Relaxed structures: ZnS

In ZnS, a fraction x of the S atoms was replaced by Se. Every composition used one cell of 12 atoms with 6 of these sites, and the atoms and the lattice relaxed.

ZnS (P63mc), relaxed in SOGGA11 (VASP):
{"group": "P6_3mc", "cell": {"a": 3.929, "c": 6.227}, "sites": [["S", "2b", "1/3", "2/3", 0.3786], ["Zn", "2b", "1/3", "2/3", 0.9962]]}

ZnS (P63mc), relaxed in LDA (SIESTA):
{"group": "P6_3mc", "cell": {"a": 3.766, "c": 6.178}, "sites": [["S", "2b", "1/3", "2/3", 0.8745], ["Zn", "2b", "1/3", "2/3", 0.5003]]}

Zn3Se2S (Cmc21), relaxed in r2SCAN (VASP):
{"group": "Cmc2_1", "cell": {"a": 11.808, "b": 6.812, "c": 6.455}, "sites": [["S", "4a", 0, 0.1627, 0.3751], ["Se", "8b", 0.1649, 0.3316, 0.8744], ["Zn", "4a", 0, 0.1554, 0.0118], ["Zn", "8b", 0.1609, 0.3272, 0.4944]]}

Zn3Se2S (Cmc21), relaxed in SOGGA11 (VASP):
{"group": "Cmc2_1", "cell": {"a": 12.168, "b": 7.021, "c": 6.446}, "sites": [["S", "4a", 0, 0.1626, 0.3812], ["Se", "8b", 0.1647, 0.3311, 0.8771], ["Zn", "4a", 0, 0.156, 0.0125], ["Zn", "8b", 0.1614, 0.328, 0.4883]]}

Zn3Se2S (Cmc21), relaxed in LDA (SIESTA):
{"group": "Cmc2_1", "cell": {"a": 11.705, "b": 6.755, "c": 6.389}, "sites": [["S", "4a", 0, 0.1622, 0.3749], ["Se", "8b", 0.1648, 0.3317, 0.8748], ["Zn", "4a", 0, 0.1543, 0.0123], ["Zn", "8b", 0.1602, 0.3264, 0.4938]]}

Zn6Se5S (P31m), relaxed in PBEsol (VASP):
{"group": "P31m", "cell": {"a": 6.837, "c": 6.483}, "sites": [["S", "1a", 0, 0, 0.8755], ["Se", "2b", "1/3", "2/3", 0.8749], ["Se", "3c", 0, 0.6705, 0.3738], ["Zn", "1a", 0, 0, 0.5161], ["Zn", "2b", "1/3", "2/3", 0.4984], ["Zn", "3c", 0, 0.6784, 0.9964]]}

ZnSe (P63mc), relaxed in LDA (SIESTA):
{"group": "P6_3mc", "cell": {"a": 3.971, "c": 6.498}, "sites": [["Se", "2b", "1/3", "2/3", 0.8749], ["Zn", "2b", "1/3", "2/3", 0.4999]]}
